Monoclinic InGaSc2O6 from first principles

InGaSc2O6 was modelled from InGaAl2O6 (Cm; itself made from Ga2O3 by substitution) by replacing Al by Sc.

Method
The geometry is from PBEsol (VASP, 520 eV cutoff) under symmetry constraints. Values from the machine-learned potential MACE-MPA-0 follow a separate relaxation.

Computing times, on virtual CPUs of a shared server
Method | k-points | One run
PBEsol (VASP) | 8×8×4 | 3.9 min on 2 CPUs
TPSS (VASP) | 8×8×4 | 7.9 min on 4 CPUs
MACE-MPA-0 | n/a | under 1 s on 1 CPU
One run is the wall time to compute the 10-atom cell from scratch, at fixed geometry with those k-points, plus any analysis of its bands, orbitals and charges, which differs between methods.

The cell's proportions changed by 29% as it relaxed. A machine-learned potential finds that this structure, once disturbed, distorts and gains at least 8 meV per atom. In PBEsol, the valence edge lies off the points of symmetry and was only roughly located, which at times puts the hole mass 10% or more off.

Structure
The crystal is monoclinic (Cm). Its primitive cell in extended XYZ format, in Å:
10
Lattice="5.6857 -1.5755 -0.2424 5.6857 1.5755 -0.2424 -1.5164 0 6.664" pbc="T T T"
O 5.16 0 1.145
O 4.822 0 5.093
O 0.912 0 3.38
O 8.79 0 2.622
O 7.67 0 5.321
O 2.197 0 0.873
Sc 0.315 0 5.507
Sc 9.583 0 0.733
Ga 6.855 0 1.966
In 2.972 0 4.255

Sc has 6 O at 1.98 to 2.32 Å; In has 6 O at 2.03 to 2.27 Å; Ga has 6 O at 1.88 to 2.31 Å.

Stability
At 0 K, MACE-MPA-0 finds it unstable against strain.

Properties
Property | PBEsol | MACE-MPA-0
Band gap (eV) | 3.34 | n/a
Formation energy (eV/atom) | −2.634 | −2.694
Volume per atom (Å³) | 11.82 | 12.47
Harmonic-mean electron mass (m_e) | 0.458 | n/a
Harmonic-mean hole mass (m_e) | 2.28 | n/a

In PBEsol the gap is indirect; the valence edge is mainly O p.